Relaxed structures: Ba3Pt4Sn4

In Ba3Pt4Sn4, one Ba atom in 9 was replaced by Ca, Sr or La. All runs used one cell of 33 atoms, in which the atoms and the lattice relaxed.

Ba3Pt4Sn4 (I-42m), relaxed in r2SCAN:
{"group": "I-42m", "cell": {"a": 8.462, "c": 8.438}, "sites": [["Ba", "2b", 0, 0, 0.5], ["Ba", "4c", 0, 0.5, 0], ["Pt", "8i", 0.1737, 0.1737, 0.1738], ["Sn", "8i", 0.1473, 0.1473, 0.8523]]}

Ba3Pt4Sn4 (I-42m), relaxed in PBEsol:
{"group": "I-42m", "cell": {"a": 8.39, "c": 8.365}, "sites": [["Ba", "2b", 0, 0, 0.5], ["Ba", "4c", 0, 0.5, 0], ["Pt", "8i", 0.1744, 0.1744, 0.1748], ["Sn", "8i", 0.1465, 0.1465, 0.8533]]}

Ca substituting for Ba in Ba3Pt4Sn4 (I-42m), 1 in 9, relaxed in r2SCAN:
{"group": "I-42m", "cell": {"a": 8.506, "c": 24.771}, "sites": [["Ba", "4c", 0, 0.5, 0], ["Ba", "4e", 0, 0, 0.168], ["Ba", "8h", 0, 0.5, 0.1655], ["Ca", "2b", 0, 0, 0.5], ["Pt", "8i", 0.1697, 0.1697, 0.6037], ["Pt", "8i", 0.1706, 0.1706, 0.9405], ["Pt", "8i", 0.1726, 0.1726, 0.2758], ["Sn", "8i", 0.145, 0.145, 0.3861], ["Sn", "8i", 0.1464, 0.1464, 0.0492], ["Sn", "8i", 0.1485, 0.1485, 0.7138]]}

Ca substituting for Ba in Ba3Pt4Sn4 (I-42m), 1 in 9, relaxed in PBEsol:
{"group": "I-42m", "cell": {"a": 8.438, "c": 24.579}, "sites": [["Ba", "4c", 0, 0.5, 0], ["Ba", "4e", 0, 0, 0.1679], ["Ba", "8h", 0, 0.5, 0.1656], ["Ca", "2b", 0, 0, 0.5], ["Pt", "8i", 0.1703, 0.1703, 0.6036], ["Pt", "8i", 0.1714, 0.1714, 0.9402], ["Pt", "8i", 0.1733, 0.1733, 0.2753], ["Sn", "8i", 0.1446, 0.1446, 0.3854], ["Sn", "8i", 0.1457, 0.1457, 0.049], ["Sn", "8i", 0.1474, 0.1474, 0.7137]]}

Sr substituting for Ba in Ba3Pt4Sn4 (I-42m), 1 in 9, relaxed in r2SCAN:
{"group": "I-42m", "cell": {"a": 8.482, "c": 25.057}, "sites": [["Ba", "4c", 0, 0.5, 0], ["Ba", "4e", 0, 0, 0.1673], ["Ba", "8h", 0, 0.5, 0.1661], ["Pt", "8i", 0.1721, 0.1721, 0.6065], ["Pt", "8i", 0.1728, 0.1728, 0.9417], ["Pt", "8i", 0.1729, 0.1729, 0.2757], ["Sn", "8i", 0.1459, 0.1459, 0.3843], ["Sn", "8i", 0.1466, 0.1466, 0.0493], ["Sn", "8i", 0.1482, 0.1482, 0.715], ["Sr", "2b", 0, 0, 0.5]]}

Sr substituting for Ba in Ba3Pt4Sn4 (I-42m), 1 in 9, relaxed in PBEsol:
{"group": "I-42m", "cell": {"a": 8.409, "c": 24.865}, "sites": [["Ba", "4c", 0, 0.5, 0], ["Ba", "4e", 0, 0, 0.1672], ["Ba", "8h", 0, 0.5, 0.1661], ["Pt", "8i", 0.1734, 0.1734, 0.6063], ["Pt", "8i", 0.1734, 0.1734, 0.2753], ["Pt", "8i", 0.1736, 0.1736, 0.9412], ["Sn", "8i", 0.1449, 0.1449, 0.3837], ["Sn", "8i", 0.1456, 0.1456, 0.049], ["Sn", "8i", 0.1475, 0.1475, 0.7148], ["Sr", "2b", 0, 0, 0.5]]}

La substituting for Ba in Ba3Pt4Sn4 (I-42m), 1 in 9, relaxed in r2SCAN:
{"group": "I-42m", "cell": {"a": 8.509, "c": 24.803}, "sites": [["Ba", "4c", 0, 0.5, 0], ["Ba", "4e", 0, 0, 0.1682], ["Ba", "8h", 0, 0.5, 0.1662], ["La", "2b", 0, 0, 0.5], ["Pt", "8i", 0.1663, 0.1663, 0.6018], ["Pt", "8i", 0.1702, 0.1702, 0.9412], ["Pt", "8i", 0.1746, 0.1746, 0.2751], ["Sn", "8i", 0.147, 0.147, 0.713], ["Sn", "8i", 0.1475, 0.1475, 0.0494], ["Sn", "8i", 0.1489, 0.1489, 0.3844]]}

La substituting for Ba in Ba3Pt4Sn4 (I-42m), 1 in 9, relaxed in PBEsol:
{"group": "I-42m", "cell": {"a": 8.443, "c": 24.562}, "sites": [["Ba", "4c", 0, 0.5, 0], ["Ba", "4e", 0, 0, 0.1683], ["Ba", "8h", 0, 0.5, 0.1662], ["La", "2b", 0, 0, 0.5], ["Pt", "8i", 0.1667, 0.1667, 0.6013], ["Pt", "8i", 0.171, 0.171, 0.9407], ["Pt", "8i", 0.1746, 0.1746, 0.2744], ["Sn", "8i", 0.1463, 0.1463, 0.0492], ["Sn", "8i", 0.1465, 0.1465, 0.7127], ["Sn", "8i", 0.148, 0.148, 0.3838]]}
